Computed properties of Rb2SnClI5 (I4mm)

Rb2SnClI5 was modelled from Cs2SnClI5 (I4mm; itself made from Cs2SnI6 by substitution) by replacing Cs by Rb.

How was it computed?
The geometry is from PBEsol (GPAW, 550 eV cutoff) under symmetry constraints. Values from the machine-learned potential MACE-MPA-0 and r2SCAN (GPAW) follow a separate relaxation.

Computing times, on virtual CPUs of a shared server
Method | k-points | One run
PBEsol (GPAW) | 4×4×4 | 3 min on 2 CPUs
r2SCAN (GPAW) | 4×4×4 | 5.6 min on 8 CPUs
MACE-MPA-0 | n/a | under 1 s on 1 CPU
One run is the wall time to compute the 9-atom cell from scratch, at fixed geometry with those k-points, plus any analysis of its bands, orbitals and charges, which differs between methods.

A machine-learned potential finds that this structure, once disturbed, distorts and gains at least 12 meV per atom. Spin-orbit coupling is left out of the properties listed below, though the crystal holds I. The formation energy's elemental references include the I2 molecule.

Where are the atoms?
The crystal is tetragonal (I4mm). Its primitive cell in extended XYZ format, in Å:
9
Lattice="-4.0585 4.0585 5.521 4.0585 -4.0585 5.521 4.0585 4.0585 -5.521" pbc="T T T"
Cl 0 0 8.522
Sn 0 0 10.983
I 2.021 2.021 -0.046
I 0 0 2.797
I 2.038 2.038 5.475
I -2.038 2.038 5.475
I 2.038 -2.038 5.475
Rb 4.059 0 2.744
Rb 0 4.059 2.744

Sn has 1 Cl at 2.46 and 5 I at 2.86 Å.

What does the calculation predict?
Property | Method and value
Band gap (eV) | PBEsol gives 0.12, r2SCAN gives 0.62
Formation energy (eV/atom) | PBEsol gives −1.155, MACE-MPA-0 gives −1.125
Volume per atom (Å³) | PBEsol gives 40.42, MACE-MPA-0 gives 44.59, r2SCAN gives 42.62

The PBEsol gap is so narrow that the bands may be crossed or inverted.

What is known of its stability?
At 0 K, PBEsol finds it unstable, with imaginary vibration at the zone centre (down to 32i cm⁻¹).